Lu2CuS4 (I4/mmm)

Lu2CuS4 was derived from La2CuS4 (I4/mmm; itself made from La2NiO4 by substitution) by replacing La by Gd, then replacing Gd by Lu.

Method
Structure relaxed by PBEsol in the program VASP. Relaxed separately: the machine-learned potential MACE-MPA-0.

Computing times, on virtual CPUs of a shared server
Method | k-points | One run
PBEsol (VASP) | 8×8×8 | 54 s on 4 CPUs
MACE-MPA-0 | n/a | under 1 s on 1 CPU
One run is the wall time to compute the 7-atom cell from scratch, at fixed geometry with those k-points, plus any analysis of its bands, orbitals and charges, which differs between methods.

A machine-learned potential finds that this structure, once disturbed, distorts and gains at least 215 meV per atom. The density of states is a broadened average over interpolated bands, and can be 20% or more from the value at the Fermi level itself. The orbitals' densities at the program's own Fermi level add up to more than the PBEsol density of states. Two such values in three are over 10% too low, and some by half. The formation energy's elemental references include the S8 molecule.

Structure
The crystal is tetragonal (I4/mmm). Its primitive cell in JSON:
{"lattice_angstrom": [[-4.3005, 0.0, 0.0], [0.0, 4.3005, 0.0], [2.1503, -2.1503, -7.1073]], "species": ["S", "S", "S", "S", "Cu", "Lu", "Lu"], "fractional": [[0.8146, 0.8146, 0.6292], [0.1854, 0.1854, 0.3708], [0.5, 0.0, 0.0], [0.0, 0.5, 0.0], [0.0, 0.0, 0.0], [0.633, 0.633, 0.2661], [0.367, 0.367, 0.7339]]}

Stability
At 0 K, MACE-MPA-0 finds it unstable, with imaginary vibration at the zone centre (down to 164i cm⁻¹).

Properties
Property | Method and value
Formation energy (eV/atom) | PBEsol gives −1.245, MACE-MPA-0 gives −1.157
Volume per atom (Å³) | PBEsol gives 18.78, MACE-MPA-0 gives 19.66
Density of states at E_F (states/eV per atom) | PBEsol gives 0.18

It has no band gap in PBEsol, and the states at the Fermi level are mainly S p and Cu d.